Relaxed structures: AgIn

Biaxial strain was applied to AgIn in the (110) plane. Positive strain is tensile. Indices refer to the conventional cell of the ordered crystal (P4/mmm). On the cubic axes of the simpler crystal in which Ag and In aren't told apart, (110) is of the type {100}. The atoms and the rest of the lattice relaxed, so that the only stress is the imposed one.

AgIn (P4/mmm), unstable to distortion according to a learned potential, relaxed in LDA (CP2K):
{"group": "P4/mmm", "cell": {"a": 3.062, "c": 4.104}, "sites": [["Ag", "1a", 0, 0, 0], ["In", "1d", 0.5, 0.5, 0.5]]}

AgIn (P4/mmm), +1% biaxial strain in the (110) plane, relaxed in r2SCAN (VASP):
{"group": "Cmmm", "cell": {"a": 4.32, "b": 4.408, "c": 4.337}, "sites": [["Ag", "2a", 0, 0, 0], ["In", "2c", 0, 0.5, 0.5]]}

AgIn (P4/mmm), +1% biaxial strain in the (110) plane, relaxed in PBEsol (VASP):
{"group": "Cmmm", "cell": {"a": 4.311, "b": 4.413, "c": 4.186}, "sites": [["Ag", "2a", 0, 0, 0], ["In", "2c", 0, 0.5, 0.5]]}

AgIn (P4/mmm), +1% biaxial strain in the (110) plane, relaxed in LDA (CP2K):
{"group": "Cmmm", "cell": {"a": 4.275, "b": 4.374, "c": 4.145}, "sites": [["Ag", "2a", 0, 0, 0], ["In", "2c", 0, 0.5, 0.5]]}

AgIn (P4/mmm), +2% biaxial strain in the (110) plane, relaxed in r2SCAN (VASP):
{"group": "Cmmm", "cell": {"a": 4.267, "b": 4.451, "c": 4.38}, "sites": [["Ag", "2a", 0, 0, 0], ["In", "2c", 0, 0.5, 0.5]]}

AgIn (P4/mmm), +2% biaxial strain in the (110) plane, relaxed in PBEsol (VASP):
{"group": "Cmmm", "cell": {"a": 4.261, "b": 4.457, "c": 4.227}, "sites": [["Ag", "2a", 0, 0, 0], ["In", "2c", 0, 0.5, 0.5]]}

AgIn (P4/mmm), +2% biaxial strain in the (110) plane, relaxed in LDA (CP2K):
{"group": "Cmmm", "cell": {"a": 4.223, "b": 4.417, "c": 4.186}, "sites": [["Ag", "2a", 0, 0, 0], ["In", "2c", 0, 0.5, 0.5]]}

AgIn (P4/mmm), +3% biaxial strain in the (110) plane, relaxed in r2SCAN (VASP):
{"group": "Cmmm", "cell": {"a": 4.213, "b": 4.495, "c": 4.423}, "sites": [["Ag", "2a", 0, 0, 0], ["In", "2c", 0, 0.5, 0.5]]}

AgIn (P4/mmm), +3% biaxial strain in the (110) plane, relaxed in PBEsol (VASP):
{"group": "Cmmm", "cell": {"a": 4.215, "b": 4.501, "c": 4.269}, "sites": [["Ag", "2a", 0, 0, 0], ["In", "2c", 0, 0.5, 0.5]]}

AgIn (P4/mmm), +3% biaxial strain in the (110) plane, relaxed in LDA (CP2K):
{"group": "Cmmm", "cell": {"a": 4.171, "b": 4.46, "c": 4.227}, "sites": [["Ag", "2a", 0, 0, 0], ["In", "2c", 0, 0.5, 0.5]]}

AgIn (P4/mmm), +3% biaxial strain in the (110) plane, other dimensions held, relaxed in r2SCAN (VASP):
{"group": "Cmmm", "cell": {"a": 4.364, "b": 4.495, "c": 4.423}, "sites": [["Ag", "2a", 0, 0, 0], ["In", "2c", 0, 0.5, 0.5]]}

AgIn (P4/mmm), +3% biaxial strain in the (110) plane, other dimensions held, relaxed in PBEsol (VASP):
{"group": "Cmmm", "cell": {"a": 4.37, "b": 4.501, "c": 4.269}, "sites": [["Ag", "2a", 0, 0, 0], ["In", "2c", 0, 0.5, 0.5]]}

AgIn (P4/mmm), +3% biaxial strain in the (110) plane, other dimensions held, relaxed in LDA (CP2K):
{"group": "Cmmm", "cell": {"a": 4.331, "b": 4.46, "c": 4.227}, "sites": [["Ag", "2a", 0, 0, 0], ["In", "2c", 0, 0.5, 0.5]]}
